Relaxed structures: SrTe

A uniaxial stress strained SrTe along [11-20]. Positive strain is tensile. The atoms and the rest of the lattice relaxed, so that the only stress is the imposed one.

SrTe (P63/mmc), -2.4% uniaxial strain along [11-20], relaxed in r2SCAN (VASP):
{"group": "Cmcm", "cell": {"a": 4.553, "b": 8.15, "c": 8.146}, "sites": [["Sr", "4a", 0, 0, 0], ["Te", "4c", 0, 0.3298, 0.25]]}

SrTe (P63/mmc), -2.4% uniaxial strain along [11-20], relaxed in PBEsol (Quantum ESPRESSO):
{"group": "Cmcm", "cell": {"a": 4.481, "b": 8.026, "c": 8.043}, "sites": [["Sr", "4a", 0, 0, 0], ["Te", "4c", 0, 0.3294, 0.25]]}

SrTe (P63/mmc), -1.2% uniaxial strain along [11-20], relaxed in r2SCAN (VASP):
{"group": "Cmcm", "cell": {"a": 4.609, "b": 8.116, "c": 8.13}, "sites": [["Sr", "4a", 0, 0, 0], ["Te", "4c", 0, 0.3315, 0.25]]}

SrTe (P63/mmc), -1.2% uniaxial strain along [11-20], relaxed in PBEsol (Quantum ESPRESSO):
{"group": "Cmcm", "cell": {"a": 4.536, "b": 7.99, "c": 8.026}, "sites": [["Sr", "4a", 0, 0, 0], ["Te", "4c", 0, 0.3313, 0.25]]}

SrTe (P63/mmc), +1.2% uniaxial strain along [11-20], relaxed in r2SCAN (VASP):
{"group": "Cmcm", "cell": {"a": 4.721, "b": 8.044, "c": 8.099}, "sites": [["Sr", "4a", 0, 0, 0], ["Te", "4c", 0, 0.3351, 0.75]]}

SrTe (P63/mmc), +1.2% uniaxial strain along [11-20], relaxed in PBEsol (Quantum ESPRESSO):
{"group": "Cmcm", "cell": {"a": 4.647, "b": 7.914, "c": 7.995}, "sites": [["Sr", "4a", 0, 0, 0], ["Te", "4c", 0, 0.3353, 0.75]]}

SrTe (P63/mmc), +2.4% uniaxial strain along [11-20], relaxed in r2SCAN (VASP):
{"group": "Cmcm", "cell": {"a": 4.777, "b": 8.006, "c": 8.085}, "sites": [["Sr", "4a", 0, 0, 0], ["Te", "4c", 0, 0.3369, 0.75]]}

SrTe (P63/mmc), +2.4% uniaxial strain along [11-20], relaxed in PBEsol (Quantum ESPRESSO):
{"group": "Cmcm", "cell": {"a": 4.702, "b": 7.874, "c": 7.979}, "sites": [["Sr", "4a", 0, 0, 0], ["Te", "4c", 0, 0.3374, 0.75]]}

SrTe (P63/mmc), +2.4% uniaxial strain along [11-20], other dimensions held, relaxed in r2SCAN (VASP):
{"group": "Cmcm", "cell": {"a": 4.777, "b": 8.081, "c": 8.114}, "sites": [["Sr", "4a", 0, 0, 0], ["Te", "4c", 0, 0.3357, 0.75]]}

SrTe (P63/mmc), +2.4% uniaxial strain along [11-20], other dimensions held, relaxed in PBEsol (Quantum ESPRESSO):
{"group": "Cmcm", "cell": {"a": 4.702, "b": 7.953, "c": 8.01}, "sites": [["Sr", "4a", 0, 0, 0], ["Te", "4c", 0, 0.336, 0.75]]}
